LaCoSb (I41md)

LaCoSb was modelled from LaPtAs (I41md) by replacing Pt by Co, then replacing As by Sb.

How was it computed?
We optimised the atoms and lattice with plane-wave r2SCAN in our DFT code, keeping the symmetry. For comparison we relaxed it with the hybrid HSE06 (our DFT code), PBEsol (our DFT code) and the machine-learned potential SevenNet-l3i5.

Computing times, on virtual CPUs of a shared AMD EPYC server
Method | k-points | One run
r2SCAN (our DFT code) | 10×10×10 | 2.3 min on 1 CPU
PBEsol (our DFT code) | 10×10×10 | 70 s on 1 CPU
OFR2 (VASP) | 10×10×10 | not given
r2SCAN+rVV10 (our DFT code) | 10×10×10 | 78 s on 1 CPU
HSE06 (our DFT code) | 8×8×8 | 68 s on 8 CPUs
HISS (our DFT code) | 8×8×8 | 67 s on 8 CPUs
SevenNet-l3i5 | n/a | under 1 s on 1 CPU
PBEsol+DMFT (w2dynamics) | 8×8×8 | not given
One run is the wall time to compute the 6-atom cell from scratch, at fixed geometry with those k-points, plus any analysis of its bands, orbitals and charges, which differs between methods. DMFT's k-points and times are for primitive cells, which can have fewer atoms, and one run covers its bands and all the iterations of its loop.

The properties listed below are for a state with no moment on Co. HSE06 tends to make a metal's bands too wide and its moments too large, so a GGA is often nearer to measurement. The density of states is a broadened average over interpolated bands, and can be 20% or more from the value at the Fermi level itself.

Where are the atoms?
The crystal is tetragonal (I41md). Its primitive cell in extended XYZ format, in Å:
6
Lattice="0 -4.3738 0 -4.3738 0 0 2.1869 -2.1869 -7.4392" pbc="T T T"
Sb 0 -4.374 -6.209
Sb 0 -2.187 -2.489
La -2.187 -2.187 -7.378
La -2.187 -4.374 -3.659
Co -2.187 -2.187 -1.288
Co 0 -2.187 -5.008

What does the calculation predict?
Property | r2SCAN | HSE06 | PBEsol | SevenNet-l3i5
Formation energy (eV/atom) | −0.612 | −0.510 | −0.630 | −0.625
Volume per atom (Å³) | 23.72 | 23.27 | 22.88 | 23.71
Bulk modulus (GPa) | 91 | 90 | 95 | n/a
Density of states at E_F (states/eV per atom) | 1.08 | 0.42 | 1.08 | n/a
Shear modulus (GPa) | 19 | 37 | 18 | n/a
Debye temperature from elasticity (K) | 188 | 258 | 179 | n/a
Highest phonon at Γ (cm⁻¹) | n/a | 251 | 254 | 210

It has no band gap in r2SCAN. It has none in HSE06 or HISS either. Dynamical mean-field theory (PBEsol+DMFT in w2dynamics; U = 7.3 eV and J = 0.88 eV on Co d; a static U of 2 eV on Sb p; no 4f states) describes the paramagnet at 600 K. Such results depend on U and J, and some true Mott insulators stay metals. The paramagnet is a Fermi liquid. It has a mass enhancement of 1.7 and no large unscreened d moment.

What is known of its stability?
At 0 K, PBEsol finds no imaginary vibration at the zone centre, though SevenNet-l3i5 finds it unstable against strain.